Relaxed structures: Ti2WC2

In Ti2WC2, a fraction x of the W atoms was replaced by Mo. Every composition used one cell of 10 atoms with 2 of these sites, and the atoms and the lattice relaxed.

Ti2WC2 (Cm), relaxed in r2SCAN (our DFT code):
{"group": "Cm", "cell": {"a": 5.254, "b": 3.033, "c": 7.482, "beta": 103.55}, "sites": [["C", "2a", 0.1072, 0.5, 0.8218], ["C", "2a", 0.3919, 0, 0.1754], ["Ti", "2a", 0.0003, 0, 0.0009], ["Ti", "2a", 0.2213, 0, 0.6645], ["W", "2a", 0.2793, 0.5, 0.3373]]}

Ti2WC2 (Cm), relaxed in PBEsol (our DFT code):
{"group": "Cm", "cell": {"a": 5.222, "b": 3.015, "c": 7.432, "beta": 103.57}, "sites": [["C", "2a", 0.1072, 0.5, 0.8221], ["C", "2a", 0.3918, 0, 0.1749], ["Ti", "2a", 0.0002, 0, 0.0008], ["Ti", "2a", 0.2214, 0, 0.6652], ["W", "2a", 0.2794, 0.5, 0.3371]]}

Ti2WC2 (Cm), relaxed in optB88-vdW (VASP):
{"group": "Cm", "cell": {"a": 5.269, "b": 3.043, "c": 7.491, "beta": 103.58}, "sites": [["C", "2a", 0.1071, 0.5, 0.8215], ["C", "2a", 0.3918, 0, 0.1751], ["Ti", "2a", 0.0002, 0, 0.0007], ["Ti", "2a", 0.2211, 0, 0.664], ["W", "2a", 0.2798, 0.5, 0.3387]]}

Ti2WC2 (Cm), relaxed in TM (VASP):
{"group": "Cm", "cell": {"a": 5.241, "b": 3.026, "c": 7.475, "beta": 103.55}, "sites": [["C", "2a", 0.1082, 0.5, 0.8252], ["C", "2a", 0.3927, 0, 0.1776], ["Ti", "2a", 0.2791, 0.5, 0.3359], ["Ti", "2a", 0.4997, 0.5, 0.9988], ["W", "2a", 0.2204, 0, 0.6625]]}

Ti2WC2 (Cm), relaxed in HSE06 (our DFT code):
{"group": "Cm", "cell": {"a": 5.225, "b": 3.015, "c": 7.459, "beta": 103.52}, "sites": [["C", "2a", 0.1072, 0.5, 0.8219], ["C", "2a", 0.3914, 0, 0.1738], ["Ti", "2a", 0.0006, 0, 0.0018], ["Ti", "2a", 0.2215, 0, 0.6651], ["W", "2a", 0.2793, 0.5, 0.3374]]}

Ti4MoWC4 (Pm), relaxed in PBEsol (our DFT code):
{"group": "Pm", "cell": {"a": 5.227, "b": 3.019, "c": 7.421, "beta": 103.58}, "sites": [["C", "1a", 0.3928, 0, 0.1756], ["C", "1a", 0.6073, 0, 0.822], ["C", "1b", 0.1075, 0.5, 0.8224], ["C", "1b", 0.8908, 0.5, 0.1754], ["Mo", "1b", 0.2793, 0.5, 0.3358], ["Ti", "1a", 0.0006, 0, 0.0015], ["Ti", "1a", 0.2212, 0, 0.6655], ["Ti", "1b", 0.4999, 0.5, 0.0003], ["Ti", "1b", 0.7222, 0.5, 0.6652], ["W", "1a", 0.7784, 0, 0.3364]]}

Ti4MoWC4 (Pm), relaxed in optB88-vdW (VASP):
{"group": "Pm", "cell": {"a": 5.275, "b": 3.046, "c": 7.482, "beta": 103.61}, "sites": [["C", "1a", 0.3928, 0, 0.1758], ["C", "1a", 0.607, 0, 0.8215], ["C", "1b", 0.1073, 0.5, 0.8218], ["C", "1b", 0.8911, 0.5, 0.1757], ["Mo", "1b", 0.2798, 0.5, 0.337], ["Ti", "1a", 0.0005, 0, 0.0013], ["Ti", "1a", 0.2208, 0, 0.6645], ["Ti", "1b", 0.4999, 0.5, 0.0002], ["Ti", "1b", 0.7217, 0.5, 0.6641], ["W", "1a", 0.7791, 0, 0.338]]}

Ti4MoWC4 (Pm), relaxed in TM (VASP):
{"group": "Pm", "cell": {"a": 5.248, "b": 3.03, "c": 7.467, "beta": 103.55}, "sites": [["C", "1a", 0.393, 0, 0.1753], ["C", "1a", 0.6074, 0, 0.8224], ["C", "1b", 0.1076, 0.5, 0.8228], ["C", "1b", 0.8904, 0.5, 0.1752], ["Mo", "1b", 0.2794, 0.5, 0.3366], ["Ti", "1a", 0.0007, 0, 0.0019], ["Ti", "1a", 0.221, 0, 0.6647], ["Ti", "1b", 0.5, 0.5, 0.0005], ["Ti", "1b", 0.722, 0.5, 0.6642], ["W", "1a", 0.7784, 0, 0.3365]]}

Ti4MoWC4 (Pm), relaxed in HSE06 (our DFT code):
{"group": "Pm", "cell": {"a": 5.228, "b": 3.017, "c": 7.45, "beta": 103.54}, "sites": [["C", "1a", 0.3925, 0, 0.1746], ["C", "1a", 0.6071, 0, 0.8219], ["C", "1b", 0.1075, 0.5, 0.8221], ["C", "1b", 0.8906, 0.5, 0.1743], ["Mo", "1b", 0.2792, 0.5, 0.3362], ["Ti", "1a", 0.0011, 0, 0.0025], ["Ti", "1a", 0.2212, 0, 0.6654], ["Ti", "1b", 0.5002, 0.5, 0.0012], ["Ti", "1b", 0.7221, 0.5, 0.6651], ["W", "1a", 0.7785, 0, 0.3366]]}

Ti2MoC2 (Cm), relaxed in r2SCAN (our DFT code):
{"group": "Cm", "cell": {"a": 5.269, "b": 3.042, "c": 7.467, "beta": 103.63}, "sites": [["C", "2a", 0.1078, 0.5, 0.8238], ["C", "2a", 0.3927, 0, 0.1778], ["Mo", "2a", 0.2213, 0, 0.6648], ["Ti", "2a", 0.2785, 0.5, 0.3346], ["Ti", "2a", 0.4997, 0.5, 0.9989]]}

Ti2MoC2 (Cm), relaxed in PBEsol (our DFT code):
{"group": "Cm", "cell": {"a": 5.235, "b": 3.023, "c": 7.406, "beta": 103.65}, "sites": [["C", "2a", 0.1078, 0.5, 0.8238], ["C", "2a", 0.3926, 0, 0.1777], ["Mo", "2a", 0.2214, 0, 0.6651], ["Ti", "2a", 0.2784, 0.5, 0.3345], ["Ti", "2a", 0.4997, 0.5, 0.999]]}
